Crystal record: YScBN3 (I4mm)

YScBN3 was modelled from YScAlN3 (I4mm; itself made from ScN by substitution) by replacing Al by B.

Quantum ESPRESSO relaxed the cell in PBEsol, with GBRV 1.5 ultrasoft PBEsol pseudopotentials, cutoffs of 50 Ry for the orbitals and 400 Ry for the density, and Gaussian smearing of 0.1 eV. A copy was also relaxed with the machine-learned potential PET-OMAD-S.

Computing times, on virtual CPUs of a shared server
Method | k-points | One run
PBEsol (Quantum ESPRESSO) | 11×11×11 | 2.4 min on 2 CPUs
revTPSS (VASP) | 11×11×11 | not given
PET-OMAD-S | n/a | under 1 s on 1 CPU
One run is the wall time to compute the 6-atom cell from scratch, at fixed geometry with those k-points, plus any analysis of its bands, orbitals and charges, which differs between methods.

A machine-learned potential finds that this structure, once disturbed, distorts and gains at least 609 meV per atom. The density of states is a broadened average over interpolated bands, and can be 20% or more from the value at the Fermi level itself.

data_YScBN3
_symmetry_space_group_name_H-M 'I4mm'
_symmetry_Int_Tables_number 107
_cell_length_a 3.435
_cell_length_b 3.435
_cell_length_c 11.88
_cell_angle_alpha 90
_cell_angle_beta 90
_cell_angle_gamma 90
loop_
_atom_site_label
_atom_site_fract_x
_atom_site_fract_y
_atom_site_fract_z
N1 0 0 0.2107
N2 0 0 0.8377
N3 0 0 0.4602
B1 0 0 0.3352
Sc1 0 0 0.9862
Y1 0 0 0.6701

At 0 K, PET-OMAD-S finds it unstable, with imaginary vibration at the zone centre (down to 418i cm⁻¹).

Property | PBEsol | PET-OMAD-S
Formation energy (eV/atom) | −0.816 | −0.804
Volume per atom (Å³) | 11.68 | 11.64
Density of states at E_F (states/eV per atom) | 0.04 | n/a

It has no band gap in PBEsol, and the states at the Fermi level are mainly N p, Y d and Sc d. Local-orbital LDA in the program CP2K disagrees on the formation energy, giving −1.069 eV/atom.